Relaxed structures: Mo3Ni

In Mo3Ni, every Mo atom was replaced by Ta or W. Each began in the structure of Mo3Ni, and the atoms and the lattice relaxed within its symmetry.

Mo3Ni (Pm-3m), relaxed in SCAN (VASP):
{"group": "Pm-3m", "cell": {"a": 3.842}, "sites": [["Mo", "3c", 0, 0.5, 0.5], ["Ni", "1a", 0, 0, 0]]}

Ta3Ni (Pm-3m), unstable to distortion according to a learned potential, relaxed in PBE (ABINIT):
{"group": "Pm-3m", "cell": {"a": 4.05}, "sites": [["Ni", "1a", 0, 0, 0], ["Ta", "3c", 0, 0.5, 0.5]]}

Ta3Ni (Pm-3m), unstable to distortion according to a learned potential, relaxed in SCAN (VASP):
{"group": "Pm-3m", "cell": {"a": 3.993}, "sites": [["Ni", "1a", 0, 0, 0], ["Ta", "3c", 0, 0.5, 0.5]]}

W3Ni (Pm-3m), relaxed in SCAN (VASP):
{"group": "Pm-3m", "cell": {"a": 3.843}, "sites": [["Ni", "1a", 0, 0, 0], ["W", "3c", 0, 0.5, 0.5]]}

Ta3Ni (Pm-3m), held on the lattice of Mo3Ni, spin-polarized, relaxed in PBEsol (VASP):
{"group": "Pm-3m", "cell": {"a": 3.83}, "sites": [["Ni", "1a", 0, 0, 0], ["Ta", "3c", 0, 0.5, 0.5]]}

Ta3Ni (Pm-3m), held on the lattice of Mo3Ni, spin-polarized, relaxed in PBE (ABINIT):
{"group": "Pm-3m", "cell": {"a": 3.874}, "sites": [["Ni", "1a", 0, 0, 0], ["Ta", "3c", 0, 0.5, 0.5]]}

Ta3Ni (Pm-3m), held on the lattice of Mo3Ni, spin-polarized, relaxed in SCAN (VASP):
{"group": "Pm-3m", "cell": {"a": 3.842}, "sites": [["Ni", "1a", 0, 0, 0], ["Ta", "3c", 0, 0.5, 0.5]]}
